Tetragonal KNa3In4Te8 from first principles

This crystal was built from KInTe2 (I4/mcm) by replacing 75% of the K by Na in an ordered pattern.

How was it computed?
The geometry is from r2SCAN (VASP, 450 eV cutoff) under symmetry constraints. Values from PBEsol (VASP) and the machine-learned potential PET-OMAD-S follow a separate relaxation.

Computing times, on virtual CPUs of a shared server
Method | k-points | Work | Runs | Total CPU time
r2SCAN (VASP) | 4×3×3 | 5 cells of 16 atoms, relaxed | 50 | 5.3 h
PBEsol (VASP) | 4×3×3 | 5 cells of 16 atoms, relaxed | 56 | 2.6 h
PET-OMAD-S | n/a | 5 cells of 16 atoms, relaxed, some with phonons and elastic constants | 70 | 0.3 min
This crystal was computed as one of a series. A total includes any relaxation, mostly from another method's geometry, and further runs for band edges, spin states, other properties or references, whose cells and meshes can differ.

Spin-orbit coupling is left out of the properties listed below, though the crystal holds Te.

Where are the atoms?
data_KNa3In4Te8
_symmetry_space_group_name_H-M 'P422'
_symmetry_Int_Tables_number 89
_cell_length_a 8.466
_cell_length_b 8.466
_cell_length_c 7.29
_cell_angle_alpha 90
_cell_angle_beta 90
_cell_angle_gamma 90
loop_
_atom_site_label
_atom_site_fract_x
_atom_site_fract_y
_atom_site_fract_z
Na1 0 0 0
Na2 0.5 0.5 0.5
K1 0 0 0.5
Na3 0.5 0.5 0
In1 0 0.5 0.5
In2 0 0.5 0
Te1 0.1841 0.3225 0.2483

What does the calculation predict?
Band gap (eV): r2SCAN gives 1.08, PBEsol gives 0.60
Formation energy (eV/atom): r2SCAN gives −0.778, PBEsol gives −0.583, PET-OMAD-S gives −0.585
Volume per atom (Å³): r2SCAN gives 32.65, PBEsol gives 30.85, PET-OMAD-S gives 30.78
Bulk modulus (GPa): PET-OMAD-S gives 21
Harmonic-mean electron mass (m_e): r2SCAN gives 0.258, PBEsol gives 0.212

In r2SCAN the gap is indirect; the valence edge is mainly Te p; the conduction edge is mainly In s and Te p.

What is known of its stability?
At 0 K, PET-OMAD-S finds no imaginary vibration at the zone centre. Its r2SCAN energy of mixing from KInTe2 and NaInTe2 in the I4/mcm structure is +3 meV/atom.